Relaxed structures: GaAs

Biaxial strain was applied to GaAs in the (0001) plane. Positive strain is tensile. The atoms and the rest of the lattice relaxed, so that the only stress is the imposed one.

GaAs (P63mc), -3% biaxial strain in the (0001) plane, relaxed in PBE (VASP):
{"group": "P6_3mc", "cell": {"a": 3.93, "c": 6.752}, "sites": [["As", "2b", "1/3", "2/3", 0.3712], ["Ga", "2b", "1/3", "2/3", 0.0028]]}

GaAs (P63mc), -1.5% biaxial strain in the (0001) plane, relaxed in PBE (VASP):
{"group": "P6_3mc", "cell": {"a": 3.991, "c": 6.713}, "sites": [["As", "2b", "1/3", "2/3", 0.3727], ["Ga", "2b", "1/3", "2/3", 0.0013]]}

GaAs (P63mc), +1.5% biaxial strain in the (0001) plane, relaxed in PBE (VASP):
{"group": "P6_3mc", "cell": {"a": 4.112, "c": 6.645}, "sites": [["As", "2b", "1/3", "2/3", 0.3753], ["Ga", "2b", "1/3", "2/3", 0.9987]]}

GaAs (P63mc), +3% biaxial strain in the (0001) plane, relaxed in PBE (VASP):
{"group": "P6_3mc", "cell": {"a": 4.173, "c": 6.616}, "sites": [["As", "2b", "1/3", "2/3", 0.3764], ["Ga", "2b", "1/3", "2/3", 0.9976]]}

GaAs (P63mc), +3% biaxial strain in the (0001) plane, other dimensions held, relaxed in PBE (VASP):
{"group": "P6_3mc", "cell": {"a": 4.173, "c": 6.677}, "sites": [["As", "2b", "1/3", "2/3", 0.3758], ["Ga", "2b", "1/3", "2/3", 0.9982]]}
